Relaxed structures: Cu2ZnSiS4

In Cu2ZnSiS4, every Cu atom was replaced by Li or Au. Each began in the structure of Cu2ZnSiS4, and the atoms and the lattice relaxed within its symmetry.

Cu2ZnSiS4 (Pmn21), relaxed in PBEsol+D3 (SIESTA):
{"group": "Pmn2_1", "cell": {"a": 7.268, "b": 6.35, "c": 6.062}, "sites": [["Cu", "4b", 0.2476, 0.8278, 0.9978], ["S", "2a", 0, 0.3171, 0.6519], ["S", "2a", 0, 0.6496, 0.1234], ["S", "4b", 0.2388, 0.1631, 0.1277], ["Si", "2a", 0, 0.3302, 0.0067], ["Zn", "2a", 0, 0.6529, 0.5074]]}

Li2ZnSiS4 (Pmn21), relaxed in PBEsol+D3 (SIESTA):
{"group": "Pmn2_1", "cell": {"a": 7.28, "b": 6.72, "c": 6.107}, "sites": [["Li", "4b", 0.2447, 0.8312, 0.0057], ["S", "2a", 0, 0.3289, 0.654], ["S", "2a", 0, 0.632, 0.1253], ["S", "4b", 0.2378, 0.1721, 0.1179], ["Si", "2a", 0, 0.3337, 0.0048], ["Zn", "2a", 0, 0.6457, 0.509]]}

Au2ZnSiS4 (Pmn21), relaxed in PBEsol+D3 (SIESTA):
{"group": "Pmn2_1", "cell": {"a": 7.303, "b": 6.669, "c": 6.417}, "sites": [["Au", "4b", 0.237, 0.7922, 0.9679], ["S", "2a", 0, 0.3337, 0.6822], ["S", "2a", 0, 0.615, 0.1647], ["S", "4b", 0.2405, 0.1576, 0.1042], ["Si", "2a", 0, 0.3277, 0.0158], ["Zn", "2a", 0, 0.6446, 0.5332]]}
